Crystal record: K2Li2AsBr (R3m)

K2Li2AsBr was derived from K2Li2AsCl (R3m; itself made from Li2S by substitution) by replacing Cl by Br.

Structure relaxed by PBEsol in a DFT program. Also run on that structure: the hybrid B3LYP+D3(BJ). Relaxed separately: the machine-learned potential SevenNet-l3i5 and r2SCAN.

Computing times, on virtual CPUs of a shared Intel Xeon (Granite Rapids) server
Method | k-points | One run
PBEsol | 6×6×6 | 42 s on 1 CPU
r2SCAN | 6×6×6 | 34 s on 1 CPU
B3LYP+D3(BJ) | 3×3×3 | 90 s on 1 CPU
SevenNet-l3i5 | n/a | under 1 s on 1 CPU
One run is the wall time to compute the 6-atom cell from scratch, at fixed geometry with those k-points, plus any analysis of its bands, orbitals and charges, which differs between methods.

A machine-learned potential finds that this structure, once disturbed, distorts and gains at least 96 meV per atom. The formation energy's elemental references include the Br2 molecule.

Property | PBEsol | B3LYP+D3(BJ) | SevenNet-l3i5 | r2SCAN
Band gap (eV) | 0.33 | 1.29 | n/a | 0.68
Formation energy (eV/atom) | −0.741 | n/a | −0.757 | −0.889
Volume per atom (Å³) | 32.55 | n/a | 34.96 | 33.60
Highest TO phonon at Γ (cm⁻¹) | 354 | n/a | 314 | n/a

In PBEsol the gap is nearly direct; the valence edge is mainly As p.

At 0 K, PBEsol finds it unstable, with imaginary vibration at the zone centre (down to 48i cm⁻¹).

The crystal is trigonal (R3m). Its primitive cell in JSON:
{"lattice_angstrom": [[2.5384, 4.3966, 0.0], [-2.5384, 4.3966, 0.0], [0.0, -2.9311, 8.7506]], "species": ["Li", "Li", "Br", "K", "K", "As"], "fractional": [[0.6584, 0.6584, 0.9751], [0.0967, 0.0967, 0.2901], [0.4896, 0.4896, 0.4687], [0.8844, 0.8844, 0.6532], [0.3687, 0.3687, 0.1062], [0.0022, 0.0022, 0.0067]]}